Computed properties of VTa2NbC4 (R-3m)

The starting structure is that of TaNbC2 (R-3m), with 1/2 of the Nb replaced by V in one ordered arrangement.

Method
We optimised the atoms and lattice with plane-wave r2SCAN in our DFT code, keeping the symmetry. We then ran the hybrid HSE12 (our DFT code) on the result. For comparison we relaxed it with PBEsol (our DFT code) and the machine-learned potential PET-MAD-S 1.6.

Computing times, on virtual CPUs of a shared AMD EPYC server
Method | k-points | One run
r2SCAN (our DFT code) | 13×13×13 | 98 s on 1 CPU
r2SCAN (VASP) | 13×13×13 | not given
PBEsol (our DFT code) | 13×13×13 | 68 s on 1 CPU
r2SCAN+SOC (our DFT code) | 13×13×13 | 2.6 min on 2 CPUs
HSE06 (our DFT code) | 12×12×12 | 56 s on 16 CPUs
HSE12 (our DFT code) | 12×12×12 | 48 s on 16 CPUs
PET-MAD-S 1.6 | n/a | under 1 s on 1 CPU
One run is the wall time to compute the 8-atom cell from scratch, at fixed geometry with those k-points, plus any analysis of its bands, orbitals and charges, which differs between methods.

The formation energy's elemental references include diamond-cubic C. HSE12 tends to make a metal's bands too wide and its moments too large, so a GGA is often nearer to measurement. HSE12 is a refit of the screened hybrid HSE06, with more exact exchange. The density of states is a broadened average over interpolated bands, and can be 20% or more from the value at the Fermi level itself.

Structure
The crystal is trigonal (R-3m). Its primitive cell in extended XYZ format, in Å:
8
Lattice="3.1179 0 0 1.559 -2.7002 0 0 1.8001 -10.1094" pbc="T T T"
C 3.118 -1.8 -1.332
C 1.559 0.9 -8.778
C 1.559 -0.9 -6.225
C 3.118 0 -3.884
V 1.559 0.9 -5.055
Nb 0 0 0
Ta 1.559 -0.9 -2.62
Ta 3.118 0 -7.49

Properties
Property | r2SCAN | PBEsol | PET-MAD-S 1.6 | HSE12
Formation energy (eV/atom) | −0.672 | −0.612 | −0.686 | n/a
Volume per atom (Å³) | 10.64 | 10.44 | 10.62 | n/a
Bulk modulus (GPa) | n/a | 328 | 236 | n/a
Density of states at E_F (states/eV per atom) | 0.37 | 0.38 | n/a | 0.29
Shear modulus (GPa) | n/a | 223 | 155 | n/a
Debye temperature from elasticity (K) | n/a | 679 | 568 | n/a

It has no band gap in r2SCAN, and the states at the Fermi level are mainly V d, Ta d and Nb d. It has none in HSE06 or HSE12 either.

Stability
At 0 K, PBEsol finds no imaginary vibration at the zone centre, though PET-MAD-S 1.6 finds it unstable, with imaginary vibration in a supercell of 32 atoms (down to 44i cm⁻¹).